Cubic PtPdSi from first principles

This crystal was built from PtNiSi (I-4m2; itself made from Pt2Si by substitution) by replacing Ni by Pd.

How was it computed?
Structure relaxed by PBE in the program GPAW. Also run on that structure: LAK (VASP). Relaxed separately: the machine-learned potential SevenNet-l3i5.

Computing times, on virtual CPUs of a shared server
Method | k-points | One run
PBE (GPAW) | 14×14×14 | 2.1 min on 2 CPUs
LAK (VASP) | 14×14×14 | not given
SevenNet-l3i5 | n/a | under 1 s on 1 CPU
One run is the wall time to compute the 3-atom cell from scratch, at fixed geometry with those k-points, plus any analysis of its bands, orbitals and charges, which differs between methods.

The density of states is a broadened average over interpolated bands, and can be 20% or more from the value at the Fermi level itself. The Fermi velocity is from interpolated bands, which at times puts it 10 to 20% too low.

Where are the atoms?
The crystal is cubic (F-43m). Its primitive cell in POSCAR format:
PtPdSi
1.0
-2.0297 2.0297 2.8705
2.0297 -2.0297 2.8705
2.0297 2.0297 -2.8705
Si Pd Pt
1 1 1
Direct
0 0 0
0.25 0.75 0.5
0.75 0.25 0.5

What does the calculation predict?
Property | PBE | SevenNet-l3i5 | LAK
Formation energy (eV/atom) | −0.661 | −0.725 | n/a
Volume per atom (Å³) | 15.77 | 15.69 | n/a
Bulk modulus (GPa) | n/a | 206 | n/a
Density of states at E_F (states/eV per atom) | 0.49 | n/a | 0.45
Mean Fermi velocity (10⁵ m/s) | 6.2 | n/a | 6.9

It has no band gap in PBE, and the states at the Fermi level are mainly Pd d and Pt d.

What is known of its stability?
At 0 K, SevenNet-l3i5 finds no imaginary vibration in a supercell of 24 atoms.